Relaxed structures from a DFT study of interstitial C in Nb2O5 (C2/c)

They can include metastable forms and reference structures, such as a clean host or a free molecule. Learned potentials proposed many of the starting structures, and made any amorphous part.

A periodic cell (CNb20O50, charge +4), relaxed in r2SCAN:
71
Lattice="6.3972 -7.3394 0.0298 -7.8231 -2.4465 5.3619 -4.9713 -7.3394 -5.4214" pbc="T T T"
Nb -0.686 -13.597 -4.089
Nb -3.53 -11.033 -4.057
O -5.305 -6.915 -4.077
Nb -3.51 -6.161 -4.08
O -1.841 -15.02 -3.362
O -1.721 -10.189 -3.368
O 2.156 -11.964 -2.912
O -4.278 -9.542 -2.91
O -0.666 -12.564 -2.533
O -7.088 -10.16 -2.529
O -0.672 -7.633 -2.475
O -3.244 -11.931 -2.062
O 3.184 -9.411 -1.997
O -3.218 -7 -2.031
O -5.95 -13.108 -1.73
Nb -1.285 -11.104 -1.426
Nb 2.19 -10.991 -1.386
Nb -7.779 -8.7 -1.418
Nb -4.313 -8.515 -1.399
O -6.065 -7.794 -1.426
O 0.395 -10.243 -1.328
Nb -1.451 -6.126 -1.346
O 0.334 -5.308 -1.343
Nb 2.039 -6.097 -1.201
Nb -3.896 -13.316 -0.944
O -2.4 -9.491 -0.768
O -2.358 -14.349 -0.668
O -8.831 -11.843 -0.7
O -2.454 -4.54 -0.688
O 3.945 -6.989 -0.627
O -4.978 -5.2 -0.26
O -4.925 -14.962 -0.23
O -4.926 -10.058 -0.186
O 1.45 -2.725 -0.186
O 1.4 -7.621 -0.119
O -7.793 -14.415 0.158
O -1.474 -12.027 0.17
O -7.79 -9.522 0.187
O -1.385 -7.087 0.191
O -1.434 -2.169 0.231
O -10.315 -10.164 0.647
O -3.878 -7.722 0.649
O 2.474 -5.248 0.692
O -3.957 -2.85 0.667
O -3.97 -12.565 0.769
Nb -2.148 -8.843 1.027
O -6.756 -11.793 1.26
Nb -4.876 -6.141 1.28
O -0.331 -4.499 1.319
Nb -2.07 -3.775 1.288
Nb -8.562 -11.057 1.36
Nb -5.079 -10.914 1.435
O -0.364 -9.375 1.365
Nb 1.477 -8.732 1.369
O -6.643 -6.936 1.405
Nb -8.368 -6.204 1.456
O -9.525 -7.694 1.962
O -3.124 -5.301 1.992
O -3.137 -10.108 2.054
O -5.725 -9.471 2.533
O -5.633 -4.633 2.505
O 0.4 -7.063 2.563
O -1.843 -7.558 2.763
C -0.799 -6.85 2.929
O -8.46 -5.159 2.93
O -4.593 -7.049 3.391
O -4.682 -2.055 3.367
Nb -5.746 -3.624 4.022
Nb -2.856 -10.974 4.073
O -1.083 -10.199 4.058
Nb -3.094 -6.089 4.092

A periodic cell (CNb20O50, charge +4), relaxed in r2SCAN:
71
Lattice="6.3972 -7.3394 0.0298 -7.8231 -2.4465 5.3619 -4.9713 -7.3394 -5.4214" pbc="T T T"
Nb -0.836 -13.778 -4.312
Nb -3.481 -10.996 -4.081
O -5.376 -6.842 -4.078
Nb -3.506 -6.221 -4.109
C 0.569 -11.806 -3.598
O -1.76 -10.091 -3.386
O -1.776 -15.033 -3.337
O 1.748 -11.669 -3.126
O -4.257 -9.489 -2.899
O -0.398 -12.274 -2.8
O -7.118 -10.03 -2.552
O -0.792 -7.549 -2.493
O -3.12 -11.921 -2.049
O 3.143 -9.434 -2.015
O -3.324 -6.872 -2.04
Nb -7.84 -8.538 -1.359
Nb -4.313 -8.473 -1.388
O -6.083 -7.755 -1.391
Nb 2.045 -5.999 -1.375
O 0.281 -5.293 -1.38
Nb -4.275 -13.388 -1.329
O -6.07 -12.655 -1.332
Nb -1.521 -10.882 -1.313
O 0.336 -10.201 -1.344
Nb -1.507 -6.045 -1.32
Nb 2.105 -10.78 -1.1
O -2.474 -14.308 -0.696
O -8.85 -11.866 -0.709
O -2.472 -9.372 -0.672
O 4.002 -6.921 -0.741
O -2.505 -4.467 -0.68
O -4.999 -5.174 -0.277
O -4.96 -14.953 -0.219
O -4.997 -10.013 -0.224
O 1.418 -2.721 -0.212
O 1.456 -7.535 -0.133
O -1.429 -11.954 0.152
O -7.858 -9.472 0.197
O -1.471 -6.985 0.241
O -1.466 -2.066 0.18
O -7.553 -14.189 0.534
O -3.952 -12.541 0.645
O -10.381 -10.154 0.599
O -3.97 -7.66 0.695
O 2.551 -5.209 0.665
O -4.02 -2.751 0.675
Nb -8.585 -6.177 1.249
Nb -8.532 -10.993 1.346
Nb -4.991 -10.988 1.311
O -0.443 -9.31 1.306
O -6.805 -6.909 1.277
Nb -5.064 -6.135 1.275
Nb -2.028 -3.598 1.291
O -6.777 -11.704 1.353
Nb -2.219 -8.513 1.393
Nb 1.262 -8.52 1.406
O -0.321 -4.398 1.38
O -3.189 -10.121 2.007
O -9.725 -7.606 1.983
O -3.124 -5.207 2.03
O -5.673 -4.603 2.436
O -5.71 -9.475 2.492
O 0.648 -7.015 2.522
O -8.5 -5.177 2.824
O -2.155 -7.638 3.006
O -4.685 -2.066 3.344
O -4.663 -6.936 3.385
Nb -2.88 -5.911 3.81
Nb -2.779 -11.03 3.896
O -1.062 -10.22 4.023
Nb -5.681 -3.624 3.981

A periodic cell (CNb20O50, charge +4), relaxed in HSE06:
71
Lattice="6.3972 -7.3394 0.0298 -7.8231 -2.4465 5.3619 -4.9713 -7.3394 -5.4214" pbc="T T T"
Nb -3.6 -11.075 -4.061
Nb -0.758 -13.47 -4.045
O -5.351 -6.745 -4.047
Nb -3.533 -6.183 -4.03
O -1.789 -14.971 -3.373
O -1.764 -10.095 -3.443
O 2.182 -11.957 -2.771
O -4.238 -9.513 -2.84
O -0.706 -12.393 -2.593
O -7.181 -9.996 -2.512
O -0.422 -7.955 -2.159
O -3.127 -7.024 -2.06
O -3.265 -11.865 -2.01
O 3.117 -9.432 -1.989
Nb -1.625 -11.051 -1.4
Nb -4.224 -8.513 -1.376
Nb 2.185 -5.993 -1.39
Nb -4.289 -13.485 -1.301
O -6.056 -12.773 -1.341
Nb 2.252 -11.012 -1.294
O 0.335 -9.893 -1.348
C 0.334 -8.568 -1.335
Nb -7.771 -8.466 -1.304
O -6.016 -7.821 -1.328
Nb -1.458 -6.01 -1.313
O 0.342 -5.456 -1.34
O -2.461 -14.316 -0.688
O -8.836 -11.887 -0.694
O -2.457 -9.421 -0.68
O -2.469 -4.492 -0.664
O 3.792 -7.025 -0.624
O 1.08 -7.962 -0.508
O -4.94 -10.03 -0.177
O -5.046 -5.021 -0.157
O -4.936 -14.955 -0.127
O 1.401 -2.741 -0.149
O -7.936 -14.44 0.034
O -1.475 -11.922 0.111
O -1.498 -7.016 0.15
O -7.881 -9.458 0.177
O -1.509 -2.145 0.161
O -3.957 -12.543 0.676
O -10.359 -10.137 0.654
O -3.972 -7.605 0.659
O 2.349 -5.274 0.702
O -3.976 -2.728 0.741
Nb -8.569 -11.201 1.046
O -6.792 -11.664 1.297
Nb -4.954 -10.994 1.305
Nb -2.211 -8.596 1.302
O -6.782 -6.721 1.308
Nb -8.603 -6.137 1.342
Nb -5.004 -6.098 1.304
O -0.367 -9.192 1.384
O -0.406 -4.316 1.371
Nb -2.195 -3.64 1.426
Nb 1.419 -8.721 1.663
O -3.191 -10.09 1.984
O -9.529 -7.724 2.012
O -3.198 -5.174 2.016
O -5.651 -9.481 2.52
O 0.713 -7.013 2.557
O -5.709 -4.599 2.57
O -2.191 -7.606 2.817
O -8.629 -5.144 2.812
O -4.715 -6.957 3.306
O -4.749 -2.097 3.368
Nb -2.821 -6.157 3.955
Nb -2.966 -10.982 4.059
O -1.162 -10.3 4.054
Nb -5.852 -3.694 4.078

A periodic cell (CNb20O50, charge +3, net moment 1 μB), relaxed in HSE06:
71
Lattice="6.3972 -7.3394 0.0298 -7.8231 -2.4465 5.3619 -4.9713 -7.3394 -5.4214" pbc="T T T"
Nb -0.707 -13.66 -4.364
Nb -3.501 -11.086 -4.054
O -5.335 -6.781 -4.109
Nb -3.489 -6.104 -4.101
O -1.734 -14.99 -3.464
O -1.67 -10.176 -3.372
O 2.188 -11.93 -2.853
O -4.176 -9.512 -2.83
O -7.059 -9.929 -2.642
O -0.772 -7.592 -2.574
O -0.408 -12.857 -2.188
O -3.107 -11.918 -2.083
O 3.123 -9.403 -2.085
O -3.254 -6.989 -2.037
Nb -8.007 -8.618 -1.466
Nb -4.227 -13.404 -1.402
O -6.007 -12.745 -1.369
Nb 2.217 -10.887 -1.404
O 0.37 -10.357 -1.361
O -6.042 -7.455 -1.407
C -6.054 -6.133 -1.397
Nb -1.488 -6.084 -1.363
Nb 2.052 -6.063 -1.363
O 0.303 -5.391 -1.371
Nb -1.43 -10.915 -1.343
Nb -4.108 -8.566 -1.349
O -2.442 -14.319 -0.708
O -8.827 -11.87 -0.722
O -2.432 -9.394 -0.705
O 4.003 -6.997 -0.672
O -2.578 -4.585 -0.672
O -5.313 -5.525 -0.565
O -4.914 -14.932 -0.198
O -5.025 -9.908 -0.196
O 1.465 -7.599 -0.185
O 1.491 -2.728 -0.118
O -1.502 -2.211 0.026
O -1.48 -11.912 0.123
O -7.853 -9.478 0.055
O -1.455 -7.041 0.123
O -7.846 -14.355 0.173
O -3.984 -12.486 0.609
O -10.331 -10.105 0.627
O -4.011 -2.824 0.646
O -3.902 -7.635 0.696
O 2.474 -5.245 0.698
Nb -8.552 -6.188 1.223
O -6.756 -11.609 1.281
Nb -8.57 -11.035 1.315
Nb -4.969 -10.988 1.265
O -0.362 -9.208 1.316
Nb 1.411 -8.595 1.301
O -6.822 -6.792 1.336
O -0.342 -4.301 1.35
Nb -2.159 -3.698 1.338
Nb -2.154 -8.535 1.397
Nb -4.943 -6.265 1.517
O -9.585 -7.672 1.943
O -3.165 -10.075 1.974
O -3.115 -5.172 2.036
O -5.665 -9.475 2.526
O -5.651 -4.612 2.522
O 0.761 -7.069 2.552
O -8.57 -5.162 2.752
O -2.146 -7.574 2.883
O -4.64 -6.997 3.409
O -4.665 -2.092 3.351
Nb -2.779 -11.081 3.903
O -1.046 -10.327 4.043
Nb -2.824 -6.043 4.085
Nb -5.688 -3.708 4.056

A periodic cell (CNb20O50, charge +2), relaxed in HSE06:
71
Lattice="6.3972 -7.3394 0.0298 -7.8231 -2.4465 5.3619 -4.9713 -7.3394 -5.4214" pbc="T T T"
Nb -0.7 -13.553 -4.155
O -5.335 -6.849 -4.087
Nb -3.514 -11.055 -4.043
Nb -3.523 -6.2 -4.005
O -1.819 -15.022 -3.441
O -1.731 -10.154 -3.366
O 2.168 -12.025 -2.808
O -4.238 -9.556 -2.812
O -0.724 -12.576 -2.609
O -7.166 -10.043 -2.645
O -0.746 -7.604 -2.541
O -3.262 -11.96 -2.053
O 3.169 -9.471 -2.009
O -3.245 -7.033 -2.009
Nb -1.36 -11.161 -1.454
Nb -7.919 -8.546 -1.39
Nb -4.332 -8.515 -1.372
O -6.092 -7.898 -1.413
Nb 2.194 -11.028 -1.342
O 0.383 -10.421 -1.336
Nb -1.406 -6.089 -1.348
Nb 2.188 -6.043 -1.315
O 0.398 -5.44 -1.333
Nb -4.301 -13.303 -1.125
O -6.133 -12.503 -1.142
O -2.476 -14.349 -0.676
O -8.875 -11.868 -0.651
O -2.383 -9.514 -0.714
O 3.968 -7.037 -0.659
O -2.419 -4.582 -0.688
O 1.491 -7.675 -0.181
O -4.907 -14.967 -0.077
O -4.918 -10.018 -0.106
O -4.884 -5.21 -0.119
O 1.45 -2.718 -0.097
O -7.839 -14.438 0.07
O -1.472 -12.034 0.095
O -7.883 -9.521 0.09
O -1.408 -7.1 0.116
O -1.436 -2.222 0.112
O -3.914 -2.875 0.625
O -4.023 -12.576 0.712
O -10.357 -10.149 0.657
O -3.871 -7.707 0.681
O 2.449 -5.247 0.671
Nb -2.112 -8.829 1.019
Nb 1.543 -8.707 1.248
Nb -8.595 -11.036 1.35
O -0.336 -9.303 1.294
Nb -8.487 -6.217 1.313
Nb -2.098 -3.747 1.347
O -6.789 -11.652 1.382
Nb -5.031 -10.996 1.386
O -6.702 -6.817 1.358
Nb -4.881 -6.189 1.363
O -0.333 -4.401 1.383
O -3.105 -10.084 2.017
O -9.527 -7.699 1.989
O -3.094 -5.281 2.064
O 0.589 -7.178 2.442
O -5.626 -9.511 2.564
O -5.608 -4.674 2.592
O -1.657 -7.509 2.783
O -8.552 -5.165 2.757
C -0.51 -7.099 3.047
O -4.695 -2.109 3.345
O -4.527 -7.056 3.358
Nb -2.865 -11.039 4.015
O -1.079 -10.34 4.028
Nb -5.711 -3.637 4.033
Nb -2.877 -5.932 4.117

A periodic cell (CNb20O50, charge +1, net moment 1 μB), relaxed in HSE06:
71
Lattice="6.3972 -7.3394 0.0298 -7.8231 -2.4465 5.3619 -4.9713 -7.3394 -5.4214" pbc="T T T"
Nb -0.685 -13.538 -4.156
O -5.337 -6.867 -4.078
Nb -3.508 -11.069 -4.033
Nb -3.53 -6.201 -3.993
O -1.814 -15.029 -3.446
O -1.722 -10.143 -3.383
O 2.165 -12.028 -2.789
O -4.234 -9.549 -2.809
O -0.698 -12.577 -2.606
O -7.163 -10.049 -2.646
O -0.745 -7.597 -2.552
O -3.193 -11.921 -2.076
O 3.171 -9.468 -1.994
O -3.242 -7.033 -1.995
Nb -1.393 -11.164 -1.458
O 0.38 -10.413 -1.352
Nb -7.919 -8.544 -1.393
Nb -4.327 -8.52 -1.362
O -6.088 -7.9 -1.407
Nb -1.409 -6.083 -1.351
Nb 2.169 -11.016 -1.332
Nb 2.184 -6.065 -1.32
O 0.397 -5.447 -1.331
Nb -4.308 -13.325 -1.141
O -6.195 -12.54 -1.121
O -2.453 -14.356 -0.681
O -8.888 -11.869 -0.653
O -2.381 -9.499 -0.702
O 3.969 -7.044 -0.661
O -2.418 -4.585 -0.679
O 1.501 -7.705 -0.214
O -4.912 -10.029 -0.119
O -4.893 -5.208 -0.113
O 1.45 -2.714 -0.084
O -4.93 -14.933 -0.025
O -7.852 -14.467 0.071
O -1.46 -12.025 0.099
O -7.874 -9.526 0.084
O -1.404 -7.107 0.102
O -1.437 -2.225 0.123
O -3.918 -2.881 0.635
O -10.348 -10.14 0.651
O -3.879 -7.704 0.689
O 2.438 -5.257 0.674
O -3.972 -12.537 0.774
Nb -2.106 -8.817 1.041
Nb -8.579 -11.036 1.341
O -0.336 -9.32 1.286
Nb 1.543 -8.693 1.251
O -6.72 -6.807 1.346
Nb -8.518 -6.204 1.319
Nb -2.107 -3.756 1.349
O -6.781 -11.661 1.379
Nb -5.013 -11.022 1.375
Nb -4.906 -6.195 1.367
O -0.335 -4.398 1.391
O -3.099 -10.082 2.026
O -9.525 -7.697 1.998
O -3.115 -5.278 2.066
O 0.591 -7.159 2.327
O -5.62 -9.513 2.555
O -5.615 -4.678 2.602
O -1.652 -7.478 2.736
O -8.542 -5.17 2.779
C -0.481 -7.062 3.001
O -4.554 -7.068 3.347
O -4.699 -2.108 3.35
Nb -2.865 -11.043 4.025
O -1.08 -10.339 4.041
Nb -5.71 -3.639 4.048
Nb -2.889 -5.943 4.107

A periodic cell (CNb20O50), relaxed in HSE06:
71
Lattice="6.3972 -7.3394 0.0298 -7.8231 -2.4465 5.3619 -4.9713 -7.3394 -5.4214" pbc="T T T"
Nb -3.473 -10.993 -4.071
Nb -0.714 -13.489 -4.015
Nb -3.541 -6.314 -3.876
O -5.438 -6.872 -3.837
O -1.756 -15.005 -3.366
O -1.699 -10.061 -3.433
O 2.197 -11.962 -2.835
O -4.204 -9.455 -2.847
O -0.74 -12.439 -2.561
O -7.147 -10.021 -2.607
O -0.706 -7.59 -2.562
O -3.15 -11.746 -2.053
O 3.188 -9.454 -2.003
O -3.203 -6.997 -1.963
Nb -4.214 -13.249 -1.5
O -6.042 -12.788 -1.362
Nb -7.83 -8.494 -1.398
Nb 2.194 -10.991 -1.332
Nb -1.377 -10.94 -1.338
O 0.43 -10.303 -1.344
Nb -4.234 -8.546 -1.324
O -6.031 -7.902 -1.31
Nb -1.37 -6.059 -1.338
Nb 2.205 -6.085 -1.309
O 0.411 -5.43 -1.304
O -2.429 -14.293 -0.747
O -8.82 -11.872 -0.747
O -2.421 -9.418 -0.681
O -2.401 -4.548 -0.682
O 3.986 -6.998 -0.646
O -5.71 -15.626 -0.347
C -4.801 -14.861 -0.158
O -4.919 -10.066 -0.157
O -4.904 -5.167 -0.168
O 1.489 -7.607 -0.114
O 1.488 -2.696 -0.149
O -7.895 -14.385 0.109
O -1.418 -11.928 0.121
O -7.874 -9.487 0.091
O -1.425 -7.06 0.142
O -1.434 -2.19 0.117
O -3.928 -12.543 0.639
O -10.339 -10.119 0.653
O -3.94 -7.672 0.688
O 2.427 -5.203 0.71
O -3.929 -2.776 0.677
O -6.712 -11.664 1.317
Nb -8.496 -11.011 1.305
Nb -4.913 -11.035 1.346
Nb -2.13 -8.583 1.333
O -6.748 -6.764 1.297
Nb -8.583 -6.184 1.288
Nb -4.957 -6.154 1.32
O -0.336 -9.223 1.358
Nb 1.468 -8.602 1.362
O -0.311 -4.305 1.422
Nb -2.124 -3.704 1.352
O -3.149 -10.105 1.996
O -9.486 -7.696 2.04
O -3.127 -5.214 1.993
O 0.742 -7.025 2.548
O -5.604 -4.622 2.518
O -5.628 -9.515 2.568
O -8.588 -5.171 2.745
O -2.169 -7.583 2.809
O -4.651 -6.99 3.361
O -4.683 -2.083 3.377
O -7.456 -3.108 3.945
Nb -2.865 -10.997 4.024
Nb -2.885 -6.082 4.031
Nb -5.635 -3.647 4.001

A periodic cell (CNb20O50, charge +3, net moment 1 μB), relaxed in HSE06:
71
Lattice="6.3972 -7.3394 0.0298 -7.8231 -2.4465 5.3619 -4.9713 -7.3394 -5.4214" pbc="T T T"
Nb -3.588 -11.034 -4.094
Nb -0.765 -13.478 -4.027
O -5.347 -6.744 -4.047
Nb -3.535 -6.189 -4.026
O -1.765 -10.094 -3.439
O -1.722 -14.955 -3.329
O 2.188 -11.954 -2.776
O -4.241 -9.511 -2.844
O -0.693 -12.372 -2.585
O -7.15 -10.016 -2.512
O -0.439 -7.96 -2.163
O -3.139 -7.021 -2.056
O -3.27 -11.875 -2.013
O 3.112 -9.431 -1.981
O -6.05 -12.769 -1.352
Nb -1.641 -11.059 -1.41
O 0.324 -9.898 -1.351
Nb -4.255 -8.508 -1.376
Nb 2.187 -5.989 -1.378
Nb -4.294 -13.489 -1.308
Nb 2.257 -11.009 -1.295
C 0.313 -8.575 -1.34
Nb -7.825 -8.485 -1.311
O -6.038 -7.849 -1.343
Nb -1.463 -6.018 -1.317
O 0.338 -5.46 -1.333
O -2.461 -14.313 -0.667
O -8.824 -11.886 -0.706
O -2.473 -9.423 -0.682
O -2.463 -4.497 -0.679
O 3.789 -7.028 -0.616
O 1.053 -7.966 -0.509
O -4.945 -10.035 -0.173
O -5.057 -5.011 -0.17
O 1.432 -2.704 -0.16
O -4.938 -14.957 -0.122
O -7.93 -14.439 0.023
O -1.487 -11.921 0.111
O -1.513 -7.016 0.149
O -1.486 -2.145 0.15
O -7.879 -9.46 0.199
O -4.016 -7.59 0.635
O -3.965 -12.548 0.684
O -10.354 -10.132 0.665
O 2.357 -5.267 0.702
O -3.933 -2.739 0.721
Nb -8.561 -11.209 1.028
O -6.792 -11.669 1.309
Nb -4.941 -10.993 1.317
Nb -2.184 -8.629 1.278
O -6.788 -6.713 1.309
Nb -8.601 -6.138 1.342
Nb -4.999 -6.091 1.291
O -0.391 -4.311 1.345
O -0.456 -9.234 1.391
Nb -2.182 -3.639 1.421
Nb 1.423 -8.709 1.572
O -3.219 -10.114 1.999
O -9.524 -7.726 2.016
O -3.196 -5.178 2
O -5.666 -9.479 2.535
O 0.714 -7.052 2.577
O -5.697 -4.577 2.553
O -2.204 -7.603 2.806
O -8.627 -5.142 2.814
O -4.731 -6.952 3.303
O -4.672 -2.1 3.434
Nb -2.812 -6.182 3.933
O -1.155 -10.28 4.048
Nb -5.804 -3.613 4.026
Nb -2.945 -10.973 4.054

A periodic cell (CNb20O50, charge +4), relaxed in DD-RSH-CAM:
71
Lattice="6.3972 -7.3394 0.0298 -7.8231 -2.4465 5.3619 -4.9713 -7.3394 -5.4214" pbc="T T T"
Nb -0.765 -13.463 -4.053
Nb -3.596 -11.067 -4.057
O 1.048 -14.044 -4.016
Nb -3.525 -6.182 -4.017
O -1.793 -14.962 -3.378
O -1.762 -10.083 -3.443
O -4.22 -9.516 -2.819
O 2.194 -11.964 -2.745
O -0.728 -12.384 -2.614
O -7.195 -9.984 -2.532
O -0.42 -7.975 -2.152
O -3.119 -7.031 -2.064
O -3.266 -11.869 -2.015
O 3.12 -9.443 -1.995
Nb -1.637 -11.051 -1.411
O 0.338 -9.899 -1.351
Nb -4.216 -8.518 -1.369
Nb 2.186 -6.004 -1.389
Nb -4.278 -13.492 -1.29
O -6.054 -12.819 -1.337
Nb 2.263 -11.017 -1.282
C 0.335 -8.585 -1.336
Nb -7.775 -8.468 -1.319
O -6.016 -7.857 -1.328
Nb -1.459 -6.021 -1.314
O 0.34 -5.495 -1.339
O -2.457 -14.324 -0.683
O -8.828 -11.899 -0.676
O -2.46 -9.428 -0.671
O -2.466 -4.502 -0.659
O 3.783 -7.032 -0.624
O 1.078 -7.983 -0.514
O -4.928 -10.021 -0.16
O -4.914 -14.945 -0.099
O -5.027 -5.007 -0.135
O 1.416 -2.729 -0.128
O -7.954 -14.451 0.014
O -1.484 -11.925 0.085
O -7.898 -9.468 0.145
O -1.509 -7.023 0.137
O -1.528 -2.154 0.138
O -3.953 -12.532 0.67
O -10.356 -10.127 0.651
O -3.973 -7.593 0.657
O 2.343 -5.262 0.694
O -3.975 -2.719 0.742
Nb -8.571 -11.195 1.044
O -6.793 -11.627 1.29
Nb -4.952 -10.985 1.308
Nb -2.213 -8.588 1.299
O -6.781 -6.682 1.304
Nb -8.604 -6.133 1.332
Nb -5.001 -6.089 1.309
O -0.369 -9.158 1.387
O -0.406 -4.273 1.374
Nb -2.202 -3.632 1.424
Nb 1.418 -8.714 1.663
O -3.194 -10.079 1.985
O -9.524 -7.711 2.023
O -3.197 -5.164 2.027
O -5.644 -9.491 2.534
O 0.731 -7.026 2.583
O -5.691 -4.612 2.598
O -2.209 -7.598 2.801
O -8.64 -5.132 2.788
O -4.719 -6.973 3.298
O -4.76 -2.106 3.346
Nb -2.824 -6.161 3.949
Nb -2.978 -10.989 4.051
O -1.165 -10.34 4.051
Nb -5.849 -3.697 4.09

A periodic cell (CNb20O50, charge +3, net moment 1 μB), relaxed in DD-RSH-CAM:
71
Lattice="6.3972 -7.3394 0.0298 -7.8231 -2.4465 5.3619 -4.9713 -7.3394 -5.4214" pbc="T T T"
Nb -0.709 -13.653 -4.364
O 1.062 -14.084 -4.085
Nb -3.485 -6.096 -4.099
Nb -3.494 -11.081 -4.039
O -1.733 -14.977 -3.464
O -1.665 -10.164 -3.362
O 2.198 -11.941 -2.84
O -4.165 -9.518 -2.807
O -7.08 -9.918 -2.661
O -0.784 -7.581 -2.598
O -0.405 -12.877 -2.18
O -3.102 -11.926 -2.087
O 3.117 -9.417 -2.093
O -3.248 -7 -2.044
Nb -8.019 -8.616 -1.476
Nb -4.224 -13.409 -1.393
O -6.012 -12.785 -1.372
Nb 2.22 -10.895 -1.406
O 0.368 -10.397 -1.359
O -6.038 -7.46 -1.409
C -6.052 -6.15 -1.397
Nb -1.494 -6.088 -1.373
O 0.304 -5.429 -1.371
Nb -1.432 -10.927 -1.344
Nb -4.096 -8.571 -1.34
Nb 2.058 -6.065 -1.349
O -2.446 -14.325 -0.697
O -8.824 -11.878 -0.718
O -2.429 -9.405 -0.702
O 4.01 -7.008 -0.653
O -2.584 -4.592 -0.671
O -5.313 -5.544 -0.572
O -4.902 -14.922 -0.181
O -5.009 -9.893 -0.174
O 1.479 -7.589 -0.165
O 1.512 -2.717 -0.091
O -7.862 -9.481 0.03
O -1.519 -2.222 0.006
O -7.864 -14.367 0.144
O -1.494 -11.92 0.11
O -1.471 -7.05 0.1
O -3.989 -12.471 0.604
O -10.326 -10.093 0.623
O -4.014 -2.813 0.637
O -3.896 -7.629 0.692
O 2.476 -5.233 0.701
Nb -8.555 -6.182 1.219
O -6.756 -11.569 1.279
Nb -8.571 -11.03 1.305
Nb -4.967 -10.979 1.271
O -0.36 -9.165 1.318
Nb 1.418 -8.585 1.305
O -6.831 -6.76 1.339
Nb -2.163 -3.688 1.332
Nb -2.158 -8.53 1.392
O -0.34 -4.262 1.353
Nb -4.947 -6.261 1.509
O -9.586 -7.661 1.944
O -3.164 -10.066 1.983
O -3.114 -5.16 2.033
O -5.635 -4.622 2.547
O -5.646 -9.482 2.554
O 0.778 -7.074 2.574
O -8.594 -5.154 2.734
O -2.162 -7.565 2.862
O -4.665 -2.097 3.348
O -4.647 -7.005 3.397
Nb -2.783 -11.086 3.899
O -1.045 -10.373 4.045
Nb -2.834 -6.05 4.072
Nb -5.679 -3.717 4.067

A periodic cell (CNb20O50, charge +2), relaxed in DD-RSH-CAM:
71
Lattice="6.3972 -7.3394 0.0298 -7.8231 -2.4465 5.3619 -4.9713 -7.3394 -5.4214" pbc="T T T"
Nb -0.705 -13.543 -4.163
O -5.337 -6.809 -4.086
Nb -3.509 -11.048 -4.031
Nb -3.522 -6.192 -3.999
O -1.823 -15.014 -3.439
O -1.73 -10.144 -3.356
O 2.189 -12.034 -2.786
O -4.222 -9.564 -2.785
O -7.183 -10.037 -2.669
O -0.747 -12.568 -2.63
O -0.765 -7.594 -2.563
O -3.268 -11.974 -2.056
O 3.166 -9.481 -2.015
O -3.251 -7.043 -2.014
Nb -1.363 -11.167 -1.46
Nb -7.927 -8.553 -1.399
Nb -4.334 -8.52 -1.363
O -6.094 -7.934 -1.415
Nb -1.408 -6.095 -1.36
Nb 2.203 -11.037 -1.331
O 0.385 -10.467 -1.338
Nb 2.193 -6.049 -1.308
O 0.4 -5.477 -1.336
Nb -4.295 -13.312 -1.116
O -6.144 -12.539 -1.139
O -2.476 -14.362 -0.671
O -2.376 -9.524 -0.697
O 3.969 -7.046 -0.651
O -2.417 -4.593 -0.683
O -8.876 -11.875 -0.64
O 1.503 -7.667 -0.167
O -4.899 -14.96 -0.059
O -4.906 -10.01 -0.087
O -4.863 -5.203 -0.093
O 1.466 -2.709 -0.07
O -7.857 -14.445 0.053
O -1.488 -12.049 0.071
O -7.901 -9.528 0.067
O -1.422 -7.108 0.09
O -1.451 -2.23 0.087
O -3.914 -2.86 0.617
O -4.036 -12.564 0.699
O -10.359 -10.137 0.653
O -3.867 -7.698 0.68
O 2.445 -5.237 0.663
Nb -2.107 -8.823 1.017
Nb 1.546 -8.7 1.25
Nb -8.604 -11.028 1.341
O -0.331 -9.276 1.281
Nb -8.484 -6.212 1.305
Nb -2.104 -3.74 1.338
O -6.793 -11.608 1.377
Nb -5.03 -10.987 1.392
O -6.7 -6.783 1.362
Nb -4.873 -6.185 1.375
O -0.334 -4.358 1.38
O -3.096 -10.068 2.019
O -9.522 -7.689 1.991
O -3.091 -5.273 2.072
O 0.595 -7.189 2.458
O -5.605 -9.517 2.583
O -5.591 -4.684 2.618
O -8.57 -5.156 2.732
O -1.636 -7.497 2.772
C -0.498 -7.104 3.046
O -4.697 -2.12 3.341
O -4.528 -7.065 3.353
Nb -2.872 -11.046 4.003
O -1.079 -10.381 4.028
Nb -5.708 -3.644 4.043
Nb -2.884 -5.931 4.117
